Relaxed structures from a DFT study of As on O's site in NbO2 (I41/a)

They can include metastable forms and reference structures, such as a clean host or a free molecule. Learned potentials proposed many of the starting structures, and made any amorphous part.

A periodic cell (AsNb32O63, charge -1), relaxed in r2SCAN:
96
Lattice="-6.8629 -6.8629 -2.9952 -6.8629 6.8629 -2.9952 0 0 -11.981" pbc="T T T"
O -11.951 0.171 -16.355
O -9.836 1.853 -15.147
O -7.002 -5.188 -14.992
Nb -8.634 -2.104 -14.974
O -10.558 -2.015 -14.975
O -6.685 5.169 -14.874
O -7.284 1.509 -14.676
Nb -8.618 -5.07 -13.716
O -4.888 -3.72 -13.699
O -5.046 0.175 -13.652
Nb -5.102 5.063 -13.627
Nb -5.037 -1.785 -13.529
O -8.572 -0.492 -13.509
O -8.578 3.615 -13.528
As -11.351 0.309 -13.433
Nb -8.951 1.472 -13.427
O -5.262 3.077 -13.418
O -8.433 -3.133 -13.279
Nb -5.36 -5.064 -12.196
Nb -5.361 1.494 -12.166
Nb -8.406 5.091 -12.247
Nb -1.836 -1.786 -12.111
O -7.217 -5.184 -11.996
O -10.378 -1.96 -11.984
O -6.46 -1.64 -12.015
O -7.337 1.634 -12.008
O -3.37 1.611 -11.977
O -6.487 5.101 -11.914
Nb -8.429 -1.68 -11.77
O -3.778 -1.666 -11.848
O -9.973 2.203 -11.826
O -5.174 -3.593 -10.74
O -5.233 2.868 -10.676
O -1.672 -0.287 -10.542
O -8.704 -0.075 -10.535
O -11.956 0.377 -10.544
O -8.486 3.949 -10.454
O -8.452 -3.21 -10.425
O -5.246 0.362 -10.443
Nb -8.602 1.972 -10.303
Nb -5.157 4.786 -10.251
Nb -5.173 -1.629 -10.233
Nb -8.719 -1.631 -9.13
Nb -5.147 -4.626 -9.034
O -10.665 -1.682 -8.952
O -3.549 -1.66 -8.96
O -10.133 1.814 -8.973
O -7.074 1.795 -8.967
O -3.122 1.766 -9.003
O -6.696 5.28 -8.962
O -7.027 -5.033 -8.909
Nb -5.04 1.967 -8.899
O -6.754 -1.548 -8.838
O -1.696 -0.317 -7.739
Nb -8.625 1.972 -7.651
Nb -5.125 5.04 -7.664
Nb -5.117 -1.604 -7.631
O -11.967 0.329 -7.602
O -8.577 -3.117 -7.539
O -8.64 -0.171 -7.533
O -5.137 0.407 -7.478
O -8.535 3.882 -7.522
Nb -12.029 -1.675 -7.321
Nb -1.764 1.627 -7.276
O -5.185 -3.606 -7.232
O -5.219 3.091 -7.235
Nb -8.42 -1.639 -6.264
O -7.255 1.602 -6.153
Nb -5.348 -5.237 -6.132
O -7.252 -5.147 -5.967
O -10.436 -1.7 -5.965
O -3.716 -1.641 -5.965
Nb -1.794 -1.29 -6.017
Nb -11.833 1.55 -5.953
O -3.345 1.745 -5.973
O -6.501 5.243 -6.032
O -6.495 -1.655 -5.946
O -9.866 1.612 -5.928
Nb -8.445 5.133 -5.76
Nb -5.325 1.654 -5.722
O -8.509 -3.059 -4.74
Nb -1.796 1.64 -4.652
O -5.134 -3.875 -4.479
O -8.5 -0.464 -4.472
O -5.214 3.268 -4.513
O -8.346 3.541 -4.525
O -5.143 0.091 -4.419
Nb -8.271 1.504 -4.429
Nb -8.655 -5.015 -4.337
Nb -5.099 -1.899 -4.348
O -1.733 -0.308 -4.277
O -3.561 -1.804 -3.107
Nb -5.236 1.698 -3.098
O -3.217 1.787 -2.997
O -6.588 -1.875 -2.947
O -1.706 -0.206 -1.462

A periodic cell (AsNb32O63, charge +1), relaxed in r2SCAN:
96
Lattice="-6.8629 -6.8629 -2.9952 -6.8629 6.8629 -2.9952 0 0 -11.981" pbc="T T T"
Nb -11.968 -1.66 -16.61
O -11.954 0.28 -16.352
O -9.856 1.856 -15.139
Nb -8.657 -2.104 -14.973
O -10.582 -2.038 -14.992
O -6.998 -5.171 -14.929
O -6.695 5.24 -14.86
O -7.275 1.514 -14.676
Nb -8.651 -5.071 -13.711
O -4.884 -3.668 -13.732
O -5.092 0.214 -13.626
Nb -5.06 -1.738 -13.511
O -8.602 -0.488 -13.489
As -11.381 0.24 -13.539
O -5.274 3.205 -13.503
O -8.544 3.605 -13.533
Nb -8.928 1.475 -13.446
O -8.557 -3.13 -13.262
Nb -5.358 1.666 -12.284
Nb -5.381 -4.954 -12.184
Nb -8.408 5.081 -12.244
Nb -1.838 -1.782 -12.097
O -7.225 -5.132 -12.006
O -10.506 -1.895 -11.969
O -6.502 -1.684 -11.995
O -7.314 1.671 -11.989
O -3.391 1.679 -11.977
O -6.466 5.102 -11.887
Nb -8.451 -1.684 -11.766
O -3.787 -1.691 -11.835
O -9.959 2.143 -11.837
O -5.273 0.344 -10.667
O -5.229 -3.557 -10.65
O -1.711 -0.284 -10.507
O -8.699 -0.097 -10.529
O -11.964 0.338 -10.516
O -5.229 2.811 -10.519
O -8.525 -3.214 -10.443
O -8.454 3.934 -10.429
Nb -8.579 1.975 -10.306
Nb -5.188 4.689 -10.258
Nb -5.156 -1.565 -10.229
Nb -5.111 -4.803 -9.142
Nb -8.742 -1.638 -9.121
O -3.17 1.644 -8.951
O -10.124 1.826 -8.978
O -7.026 -5.089 -8.908
O -3.515 -1.779 -8.94
O -10.687 -1.685 -8.927
O -6.753 -1.643 -8.877
Nb -5.061 1.323 -8.944
O -7.072 1.709 -8.932
O -6.641 5.239 -8.945
Nb -5.111 -1.601 -7.653
O -1.657 -0.338 -7.712
O -11.979 0.382 -7.62
Nb -8.628 1.963 -7.645
Nb -5.152 4.951 -7.563
O -8.597 -3.122 -7.533
O -8.609 -0.18 -7.531
O -5.212 3.028 -7.49
O -8.543 3.886 -7.524
O -5.193 -3.66 -7.382
Nb -12.045 -1.601 -7.292
Nb -1.776 1.615 -7.27
O -5.187 0.336 -7.228
Nb -8.429 -1.649 -6.256
Nb -5.332 -5.203 -6.186
O -7.255 1.682 -6.133
O -7.241 -5.135 -5.957
O -6.497 -1.726 -5.966
O -3.717 -1.676 -5.983
O -10.447 -1.648 -5.961
Nb -1.815 -1.307 -5.995
Nb -11.835 1.614 -5.992
O -3.349 1.789 -5.97
O -6.516 5.2 -5.997
O -9.864 1.603 -5.913
Nb -5.319 1.75 -5.71
Nb -8.488 5.132 -5.749
O -8.538 -3.059 -4.736
Nb -1.785 1.639 -4.648
O -5.133 -3.838 -4.507
O -8.493 -0.461 -4.465
O -5.183 0.145 -4.468
O -5.207 3.338 -4.479
O -8.377 3.55 -4.499
Nb -8.281 1.503 -4.426
Nb -8.647 -5.018 -4.331
Nb -5.136 -1.838 -4.347
O -1.686 -0.314 -4.275
O -3.591 -1.743 -3.112
Nb -5.211 1.737 -3.095
O -3.203 1.771 -2.994
O -6.613 -1.866 -2.937
O -1.711 -0.204 -1.452

A periodic cell (AsNb32O63, atomic moments summing to 0.9 μB), relaxed in r2SCAN:
96
Lattice="-6.8629 -6.8629 -2.9952 -6.8629 6.8629 -2.9952 0 0 -11.981" pbc="T T T"
O -11.951 0.196 -16.368
O -9.845 1.836 -15.141
O -6.995 -5.185 -14.979
Nb -8.644 -2.098 -14.974
O -10.571 -2.001 -14.978
O -6.684 5.191 -14.882
O -7.272 1.512 -14.673
Nb -8.621 -5.07 -13.715
O -4.9 -3.718 -13.701
O -5.035 0.171 -13.656
Nb -5.105 5.089 -13.63
Nb -5.043 -1.778 -13.519
O -8.579 -0.49 -13.509
O -8.577 3.613 -13.529
As -11.356 0.28 -13.426
Nb -8.929 1.473 -13.433
O -5.264 3.103 -13.433
O -8.437 -3.131 -13.279
Nb -5.356 -5.033 -12.161
Nb -5.349 1.526 -12.204
Nb -8.41 5.091 -12.241
Nb -1.838 -1.786 -12.105
O -7.209 -5.183 -11.996
O -10.386 -1.965 -11.981
O -6.465 -1.619 -12.012
O -7.326 1.637 -12.001
O -3.371 1.614 -11.975
O -6.492 5.097 -11.913
Nb -8.439 -1.684 -11.773
O -3.783 -1.659 -11.84
O -9.969 2.19 -11.837
O -5.217 -3.537 -10.725
O -5.22 2.862 -10.678
O -1.683 -0.288 -10.525
O -8.697 -0.088 -10.529
O -11.95 0.347 -10.533
O -5.244 0.384 -10.454
O -8.503 3.944 -10.453
O -8.448 -3.214 -10.426
Nb -8.598 1.964 -10.311
Nb -5.167 4.768 -10.253
Nb -5.179 -1.554 -10.244
Nb -5.129 -4.665 -9.101
Nb -8.727 -1.637 -9.122
O -10.666 -1.677 -8.959
O -3.577 -1.686 -8.954
O -10.126 1.81 -8.971
O -7.069 1.8 -8.972
O -3.122 1.763 -8.993
O -6.706 5.274 -8.974
O -7.011 -5.054 -8.901
Nb -5.034 1.979 -8.899
O -6.735 -1.588 -8.837
O -1.715 -0.326 -7.735
Nb -8.62 1.966 -7.653
Nb -5.134 5.036 -7.667
Nb -5.118 -1.578 -7.606
O -11.97 0.342 -7.595
O -8.582 -3.123 -7.537
O -8.618 -0.174 -7.534
O -5.144 0.407 -7.476
O -8.537 3.879 -7.524
O -5.182 -3.632 -7.293
Nb -12.036 -1.671 -7.331
Nb -1.757 1.622 -7.27
O -5.206 3.089 -7.231
Nb -8.429 -1.643 -6.261
Nb -5.332 -5.237 -6.155
O -7.248 1.614 -6.147
O -7.239 -5.147 -5.963
O -10.443 -1.687 -5.968
O -3.733 -1.655 -5.965
Nb -1.803 -1.3 -6.008
Nb -11.824 1.563 -5.953
O -3.336 1.731 -5.972
O -6.506 5.231 -6.028
O -6.493 -1.683 -5.948
O -9.859 1.61 -5.925
Nb -8.458 5.129 -5.754
Nb -5.315 1.66 -5.716
O -8.512 -3.058 -4.735
Nb -1.782 1.633 -4.652
O -5.132 -3.882 -4.489
O -8.497 -0.464 -4.468
O -5.2 3.272 -4.509
O -8.357 3.537 -4.509
O -5.151 0.091 -4.426
Nb -8.264 1.5 -4.427
Nb -8.645 -5.021 -4.331
Nb -5.11 -1.898 -4.34
O -1.734 -0.316 -4.272
O -3.569 -1.81 -3.107
Nb -5.214 1.696 -3.092
O -3.202 1.787 -2.994
O -6.594 -1.874 -2.939
O -1.707 -0.208 -1.459

A periodic cell (AsNb32O63, charge -1), relaxed in r2SCAN:
96
Lattice="-6.8629 -6.8629 -2.9952 -6.8629 6.8629 -2.9952 0 0 -11.981" pbc="T T T"
Nb -11.825 -1.889 -16.554
O -12.032 0.187 -16.498
Nb -8.516 5.167 -15.182
O -7.037 -4.969 -15.036
O -10.632 -1.687 -14.977
O -10.102 1.602 -14.97
O -7.043 1.599 -14.9
Nb -8.653 -1.7 -14.736
O -6.569 5.103 -14.719
Nb -5.118 -1.587 -13.674
Nb -8.595 1.874 -13.643
O -12.05 0.361 -13.501
O -5.151 3.049 -13.503
O -8.55 3.777 -13.461
O -5.15 -3.592 -13.375
O -8.556 -3.223 -13.351
Nb -12.026 -1.574 -13.362
O -8.577 -0.185 -13.377
O -5.118 0.339 -13.441
O -3.638 -1.693 -12.171
Nb -5.299 -5.157 -12.143
O -10.467 -1.677 -12.041
Nb -8.419 -1.695 -12.032
O -6.463 -1.665 -12.033
O -9.929 1.673 -11.991
O -7.243 1.657 -11.979
O -3.253 1.801 -11.998
O -6.469 5.143 -12.016
O -7.227 -5.084 -11.942
Nb -11.858 1.677 -11.821
Nb -5.31 1.698 -11.833
Nb -8.436 5.176 -11.791
Nb -1.704 1.606 -10.662
O -5.142 3.262 -10.581
O -4.948 -3.867 -10.545
Nb -4.99 -1.903 -10.544
O -1.619 -0.293 -10.483
O -12.012 0.137 -10.466
O -5.016 0.205 -10.53
O -8.545 3.562 -10.535
O -8.78 -3.004 -10.429
O -8.713 -0.384 -10.384
Nb -8.586 -4.952 -10.328
Nb -8.593 1.588 -10.307
O -3.51 -1.653 -9.265
Nb -5.002 1.734 -9.17
O -7.02 -4.947 -9.019
O -10.963 -1.82 -8.955
O -3.072 1.728 -8.991
O -6.692 5.12 -9.024
As -6.672 -1.851 -8.938
O -10.121 1.639 -8.901
O -7.027 1.574 -8.93
Nb -9.084 -1.645 -8.662
Nb -5.161 4.951 -7.767
Nb -4.67 -1.57 -7.588
Nb -8.568 1.883 -7.636
O -1.646 -0.096 -7.495
O -4.982 0.342 -7.459
O -5.195 3.031 -7.481
O -8.548 3.787 -7.467
O -4.939 -3.646 -7.437
O -8.819 -3.237 -7.362
O -12.124 0.322 -7.425
O -8.793 -0.15 -7.331
Nb -5.281 -5.174 -6.168
Nb -1.827 -1.699 -6.184
O -6.543 5.177 -6.229
O -10.71 -1.703 -6.104
Nb -8.324 -1.703 -6.098
O -7.223 -5.05 -5.994
O -6.432 -1.728 -6.015
O -7.216 1.625 -6.038
O -9.963 1.799 -5.99
O -3.257 1.777 -6.017
O -3.73 -1.77 -5.793
Nb -11.879 1.749 -5.835
Nb -5.283 1.689 -5.833
Nb -8.457 5.176 -5.801
Nb -1.708 1.619 -4.651
O -5.13 -3.815 -4.555
O -5.151 0.132 -4.568
O -8.519 3.557 -4.555
O -8.717 -3.003 -4.521
O -8.643 -0.383 -4.505
O -1.705 -0.299 -4.499
Nb -5.564 5.274 -4.498
O -5.286 3.231 -4.436
Nb -8.598 -4.975 -4.336
Nb -5.147 -1.901 -4.307
Nb -8.565 1.586 -4.332
Nb -5.018 1.652 -3.166
O -6.728 -1.746 -3.048
O -3.589 -1.729 -3.031
O -3.105 1.672 -2.975
O -1.687 -0.083 -1.553

A periodic cell (AsNb32O63, charge +1), relaxed in r2SCAN:
96
Lattice="-6.8629 -6.8629 -2.9952 -6.8629 6.8629 -2.9952 0 0 -11.981" pbc="T T T"
O -11.996 0.283 -16.557
Nb -11.853 -1.854 -16.512
Nb -8.506 5.195 -15.188
O -10.623 -1.655 -14.967
O -10.065 1.578 -15.014
O -7.05 -4.996 -14.898
Nb -8.631 -1.711 -14.757
O -7.034 1.692 -14.839
O -6.595 5.163 -14.695
Nb -5.122 -1.682 -13.67
Nb -8.615 1.874 -13.633
O -12.046 0.324 -13.522
O -5.135 0.282 -13.489
O -5.13 3.098 -13.515
O -8.721 3.829 -13.459
O -8.553 -0.184 -13.405
O -5.116 -3.679 -13.312
O -8.625 -3.23 -13.344
Nb -11.985 -1.641 -13.325
O -3.675 -1.705 -12.151
Nb -5.306 -5.201 -12.088
Nb -8.326 -1.694 -12.067
O -7.245 -5.153 -11.957
O -10.431 -1.66 -12.032
O -6.403 -1.73 -11.986
O -9.935 1.66 -11.992
O -7.242 1.691 -12.014
O -3.277 1.781 -12.047
O -6.462 5.217 -12.028
Nb -5.31 1.647 -11.874
Nb -8.375 5.189 -11.856
Nb -11.874 1.675 -11.844
O -5.163 3.242 -10.653
O -4.906 -3.866 -10.595
Nb -1.777 1.625 -10.648
O -8.538 3.605 -10.619
O -8.777 -3.037 -10.479
O -8.631 -0.342 -10.458
O -1.82 -0.322 -10.456
O -12.004 0.127 -10.503
O -5.017 0.167 -10.539
Nb -4.669 -1.881 -10.4
Nb -8.614 -4.962 -10.324
Nb -8.595 1.619 -10.317
Nb -5.021 1.738 -9.184
O -7.04 -5.001 -9.055
As -6.628 -1.993 -9.091
O -6.652 5.065 -8.959
O -10.909 -1.74 -8.924
O -10.131 1.655 -8.932
O -7.029 1.663 -8.934
O -3.107 1.707 -8.943
O -3.641 -1.675 -8.797
Nb -9.032 -1.589 -8.762
Nb -8.575 1.893 -7.656
Nb -5.102 4.943 -7.738
O -4.978 -3.666 -7.486
O -8.757 -3.198 -7.501
O -1.699 -0.177 -7.48
O -5.086 0.364 -7.515
O -5.135 3.035 -7.462
O -8.75 -0.127 -7.359
O -12.113 0.35 -7.425
O -8.541 3.794 -7.437
Nb -5.118 -1.53 -7.245
Nb -5.292 -5.191 -6.221
Nb -1.745 -1.744 -6.174
O -6.515 5.188 -6.205
O -10.694 -1.674 -6.086
Nb -8.595 -1.702 -6.107
O -7.212 1.632 -6.063
O -7.235 -5.052 -5.989
O -3.263 1.703 -6.023
Nb -11.863 1.846 -5.966
O -3.653 -1.84 -5.861
O -6.609 -1.742 -5.948
O -9.946 1.822 -5.927
Nb -5.285 1.711 -5.816
Nb -8.442 5.179 -5.81
O -5.153 -3.832 -4.639
O -1.675 -0.319 -4.569
O -5.147 0.114 -4.555
Nb -1.712 1.603 -4.613
O -8.737 -3.019 -4.509
O -8.618 -0.371 -4.487
O -8.489 3.583 -4.534
Nb -5.539 5.283 -4.472
O -5.265 3.269 -4.435
Nb -8.58 -4.977 -4.314
Nb -5.127 -1.89 -4.312
Nb -8.51 1.594 -4.343
Nb -5.027 1.659 -3.167
O -6.707 -1.784 -3.034
O -3.572 -1.705 -3.012
O -3.086 1.722 -2.98
O -1.687 -0.079 -1.565

A periodic cell (AsNb32O63, atomic moments summing to 0.9 μB), relaxed in r2SCAN:
96
Lattice="-6.8629 -6.8629 -2.9952 -6.8629 6.8629 -2.9952 0 0 -11.981" pbc="T T T"
O -12.053 0.192 -16.494
Nb -8.521 5.163 -15.185
O -7.043 -4.967 -15.037
O -10.632 -1.687 -14.975
O -10.104 1.605 -14.985
O -7.051 1.589 -14.907
Nb -8.644 -1.694 -14.809
O -6.58 5.108 -14.707
Nb -5.124 -1.591 -13.663
Nb -8.599 1.886 -13.65
O -12.038 0.363 -13.491
O -5.171 3.044 -13.504
O -8.548 3.786 -13.465
Nb -4.983 4.968 -13.529
O -5.16 -3.596 -13.366
O -8.581 -3.223 -13.424
O -8.595 -0.177 -13.441
O -5.127 0.332 -13.436
Nb -11.992 -1.577 -13.338
O -3.642 -1.705 -12.165
Nb -5.304 -5.16 -12.132
Nb -8.417 -1.694 -12.144
O -7.235 -5.072 -11.958
O -10.445 -1.662 -11.994
O -6.467 -1.665 -11.99
O -9.916 1.683 -11.978
O -7.239 1.657 -12.008
O -3.256 1.801 -12.017
O -6.465 5.152 -11.976
Nb -11.849 1.678 -11.814
Nb -5.306 1.698 -11.822
Nb -8.432 5.179 -11.795
Nb -1.715 1.594 -10.659
O -5.132 3.266 -10.572
O -4.949 -3.868 -10.533
O -8.735 -3.009 -10.496
Nb -4.997 -1.902 -10.544
O -8.66 -0.374 -10.453
O -1.626 -0.303 -10.494
O -5.01 0.204 -10.516
O -8.505 3.572 -10.522
O -11.994 0.146 -10.444
Nb -8.578 -4.982 -10.322
Nb -8.556 1.622 -10.314
O -3.509 -1.654 -9.268
Nb -5.006 1.733 -9.161
O -7.023 -4.943 -8.99
O -3.071 1.733 -8.986
O -6.666 5.147 -9.015
As -6.629 -1.864 -8.869
O -10.945 -1.811 -8.895
Nb -9.059 -1.658 -8.906
O -7.023 1.538 -8.891
O -10.093 1.619 -8.935
Nb -5.149 4.958 -7.739
Nb -4.606 -1.569 -7.57
Nb -8.572 1.865 -7.622
O -1.626 -0.091 -7.514
O -5.192 3.041 -7.465
O -8.527 3.767 -7.489
O -4.913 -3.647 -7.42
O -8.855 -3.168 -7.423
O -8.834 -0.249 -7.439
O -12.128 0.326 -7.428
O -4.953 0.33 -7.445
Nb -5.279 -5.167 -6.152
Nb -1.799 -1.685 -6.175
O -6.534 5.185 -6.213
O -10.741 -1.705 -6.066
Nb -8.343 -1.71 -6.123
O -7.221 1.573 -6.053
O -7.225 -5.019 -6.01
O -6.47 -1.739 -5.978
O -9.962 1.763 -6.005
O -3.258 1.799 -6.029
O -3.705 -1.771 -5.778
Nb -11.888 1.746 -5.826
Nb -5.282 1.685 -5.826
Nb -8.452 5.174 -5.809
O -5.105 -3.816 -4.553
O -8.705 -2.999 -4.575
O -8.643 -0.391 -4.569
O -5.137 0.126 -4.57
Nb -1.726 1.64 -4.636
O -8.512 3.55 -4.573
O -1.704 -0.277 -4.502
Nb -5.572 5.276 -4.47
O -5.305 3.229 -4.441
Nb -8.599 -4.993 -4.34
Nb -5.131 -1.899 -4.297
Nb -8.568 1.597 -4.34
Nb -5.029 1.651 -3.162
O -6.716 -1.749 -3.066
O -3.585 -1.733 -3.014
O -3.109 1.693 -2.971
O -1.674 -0.084 -1.566

A periodic cell (AsNb32O63, charge -1), relaxed in r2SCAN:
96
Lattice="-6.8629 -6.8629 -2.9952 -6.8629 6.8629 -2.9952 0 0 -11.981" pbc="T T T"
As -12.092 0.159 -16.548
O -7.037 -4.96 -15.007
O -10.658 -1.891 -15.041
O -7.027 1.713 -14.936
O -10.106 1.818 -14.94
Nb -8.733 -1.696 -14.831
Nb -5.107 4.636 -13.767
Nb -5.118 -1.81 -13.682
O -5.136 0.232 -13.554
Nb -8.578 1.876 -13.645
O -8.604 -0.154 -13.461
O -8.563 -3.23 -13.433
O -12.028 0.184 -13.399
O -5.141 2.756 -13.378
O -8.629 3.804 -13.445
O -5.147 -3.686 -13.143
Nb -8.428 -1.684 -12.152
Nb -1.819 -1.712 -12.156
O -10.415 -1.715 -11.98
O -3.251 1.628 -11.974
O -9.947 1.691 -12.029
O -6.473 4.95 -12.043
O -7.279 -4.986 -11.94
O -6.467 -1.567 -11.942
O -3.762 -1.626 -11.945
Nb -5.33 1.331 -11.936
O -7.225 1.657 -11.942
Nb -5.339 -5.218 -11.784
Nb -11.866 1.682 -11.817
Nb -8.384 5.155 -11.848
Nb -1.697 1.609 -10.651
O -5.161 2.989 -10.731
O -8.666 3.616 -10.558
O -8.602 -3.038 -10.497
O -8.623 -0.327 -10.495
O -1.607 -0.337 -10.487
O -12.034 0.125 -10.5
Nb -8.613 -4.98 -10.324
O -5.115 -3.669 -10.302
Nb -5.119 -1.766 -10.317
O -5.107 0.337 -10.291
Nb -8.635 1.598 -10.32
Nb -5.137 4.97 -10.342
O -7.039 -5.146 -9.089
O -6.693 -1.631 -9.059
O -10.646 -1.708 -9.004
O -3.597 -1.628 -8.98
O -7.056 1.791 -9.032
O -3.111 1.783 -9.028
Nb -5.021 2.026 -8.963
O -6.724 5.082 -8.972
O -10.148 1.737 -8.925
Nb -8.698 -1.698 -8.822
Nb -5.128 4.997 -7.724
Nb -5.146 -1.522 -7.614
O -1.686 -0.139 -7.591
Nb -8.597 1.896 -7.648
O -5.194 -3.592 -7.524
O -12.012 0.431 -7.498
O -5.178 0.428 -7.534
O -8.571 3.826 -7.492
O -8.496 -3.255 -7.448
Nb -12.015 -1.488 -7.373
O -8.62 -0.136 -7.45
O -5.132 3.067 -7.281
Nb -5.315 -5.171 -6.221
Nb -8.42 -1.684 -6.161
Nb -1.836 -1.681 -6.186
O -10.446 -1.907 -6.051
O -7.232 -5.16 -5.97
O -3.787 -1.672 -5.986
O -7.252 1.704 -6.016
O -3.279 1.686 -5.998
O -9.961 1.861 -6.025
O -6.461 5.142 -6.031
O -6.492 -1.656 -5.947
Nb -5.333 1.697 -5.757
Nb -8.411 5.181 -5.838
O -5.178 -3.762 -4.725
Nb -1.697 1.599 -4.671
O -8.588 3.615 -4.581
O -8.584 -3.052 -4.544
O -8.688 -0.323 -4.537
O -1.662 -0.328 -4.5
O -5.152 0.153 -4.48
O -5.153 3.241 -4.5
Nb -8.584 -4.976 -4.326
Nb -5.135 -1.856 -4.292
Nb -8.588 1.617 -4.304
Nb -4.975 1.664 -3.157
O -3.533 -1.646 -3.053
O -6.733 -1.723 -3.035
O -3.053 1.694 -2.996
O -6.7 4.88 -2.993
Nb -4.995 -4.654 -2.938
O -1.606 -0.152 -1.502

A periodic cell (AsNb32O63, charge +1), relaxed in r2SCAN:
96
Lattice="-6.8629 -6.8629 -2.9952 -6.8629 6.8629 -2.9952 0 0 -11.981" pbc="T T T"
As -11.345 0.277 -16.467
O -7.302 1.628 -15.066
O -6.994 -5.038 -14.959
Nb -8.675 -1.922 -14.973
O -10.622 -2.018 -14.933
O -6.697 -1.888 -14.89
O -9.916 1.871 -14.773
Nb -5.058 -1.815 -13.668
Nb -5.135 4.732 -13.716
O -8.61 -0.314 -13.589
O -5.218 0.248 -13.55
Nb -8.399 1.868 -13.521
O -8.481 3.791 -13.466
O -12.031 0.174 -13.408
O -5.37 2.822 -13.411
O -8.497 -3.181 -13.275
O -5.077 -3.729 -13.16
Nb -1.809 -1.699 -12.147
Nb -8.424 -1.611 -12.105
O -9.912 1.665 -12.077
O -6.439 5.166 -12.094
O -7.226 -5.136 -11.962
O -10.436 -1.729 -12.017
O -7.237 1.531 -11.953
O -3.298 1.639 -12.044
O -6.459 -1.601 -11.937
O -3.749 -1.604 -11.922
Nb -5.213 1.368 -11.904
Nb -11.871 1.684 -11.85
Nb -8.384 5.218 -11.865
Nb -5.371 -5.171 -11.682
Nb -1.739 1.688 -10.655
O -5.271 3.006 -10.726
O -8.589 3.633 -10.581
O -8.573 -3.042 -10.528
O -8.627 -0.336 -10.489
O -1.677 -0.267 -10.489
O -11.958 0.138 -10.499
O -5.025 -3.672 -10.358
Nb -8.654 -4.983 -10.296
Nb -5.105 -1.718 -10.314
O -5.127 0.331 -10.256
Nb -8.656 1.637 -10.348
Nb -5.165 4.973 -10.343
O -7.034 -5.127 -9.097
O -6.672 -1.672 -9.051
O -7.067 1.758 -9.086
O -10.639 -1.76 -9
O -3.573 -1.646 -8.998
O -3.146 1.828 -9.039
O -10.116 1.75 -8.927
Nb -5.048 2.006 -8.935
O -6.705 5.172 -8.914
Nb -8.683 -1.712 -8.843
Nb -8.555 1.917 -7.684
Nb -5.121 4.995 -7.697
Nb -5.123 -1.522 -7.591
O -1.718 -0.096 -7.612
O -5.151 -3.602 -7.527
O -8.484 -3.266 -7.471
O -8.664 -0.13 -7.488
O -11.981 0.448 -7.477
O -5.196 0.434 -7.508
O -8.501 3.842 -7.542
Nb -11.974 -1.477 -7.366
O -5.214 3.062 -7.254
Nb -5.29 -5.17 -6.227
Nb -8.39 -1.7 -6.219
Nb -1.804 -1.651 -6.191
O -9.935 2.083 -6.154
O -7.197 -5.174 -5.971
O -10.431 -1.942 -6.027
O -6.466 -1.678 -5.959
O -3.759 -1.628 -5.962
O -3.317 1.708 -5.951
O -6.438 5.174 -6.008
O -7.349 1.651 -5.938
Nb -8.387 5.124 -5.815
Nb -5.392 1.699 -5.718
O -5.144 -3.752 -4.758
O -8.53 -3.086 -4.663
Nb -1.7 1.577 -4.664
O -8.523 -0.433 -4.474
O -1.66 -0.33 -4.467
Nb -8.958 1.489 -4.516
O -8.585 3.58 -4.458
O -5.289 0.165 -4.415
O -5.291 3.245 -4.44
Nb -8.563 -5.031 -4.317
Nb -5.103 -1.849 -4.28
O -3.5 -1.658 -3.064
Nb -4.998 1.68 -3.113
Nb -5.098 -4.656 -2.976
O -3.105 1.706 -3.003
O -6.65 5.16 -2.939
O -1.644 -0.17 -1.527
